Hexagonal Mn6AlSn from first principles

Mn6AlSn was modelled from Mn6GaSn (P-6m2; itself made from Mn3Ga by substitution) by replacing Ga by Al.

Method
The geometry is from PBE (VASP, 500 eV cutoff) under symmetry constraints. Single-point runs followed with SCAN (VASP). Values from the machine-learned potential PET-OMat-S follow a separate relaxation.

Computing times, on virtual CPUs of a shared server
Method | k-points | One run
PBE (VASP) | 8×8×9 | 2.5 min on 8 CPUs
SCAN (VASP) | 8×8×9 | 6.2 min on 8 CPUs
PET-OMat-S | n/a | under 1 s on 1 CPU
One run is the wall time to compute the 8-atom cell from scratch, at fixed geometry with those k-points, plus any analysis of its bands, orbitals and charges, which differs between methods.

The density of states is a broadened average over interpolated bands, and can be 20% or more from the value at the Fermi level itself. The formation energy's elemental references include antiferromagnetic fcc Mn. Bulk Mn6AlSn was computed with parallel spins. At its relaxed geometry under PBE, one antiparallel start ends about 30 meV per magnetic atom lower, so the moment, gap and stability given are not the ground state's.

Structure
The crystal is hexagonal (P-6m2). Its primitive cell in POSCAR format:
Mn6AlSn
1.0
5.3502 0 0
-2.6751 4.6334 0
0 0 4.2374
Mn Al Sn
6 1 1
Direct
0.1504 0.3007 0.5
0.6993 0.8496 0.5
0.1504 0.8496 0.5
0.838 0.6759 0
0.3241 0.162 0
0.838 0.162 0
0.6667 0.3333 0.5
0.3333 0.6667 0

Properties
Property | PBE | PET-OMat-S | SCAN
Formation energy (eV/atom) | 0.058 | 0.016 | n/a
Spin moment per atom (μB) | 1.35 | n/a | 2.31
Volume per atom (Å³) | 13.13 | 13.29 | n/a
Bulk modulus (GPa) | n/a | 92 | n/a
Density of states at E_F (states/eV per atom) | 1.14 | n/a | 0.67

It has no band gap in PBE, and the states at the Fermi level are mainly Mn d.

Stability
At 0 K, PET-OMat-S finds no imaginary vibration in a supercell of 64 atoms. In PBE it is unstable against its elements.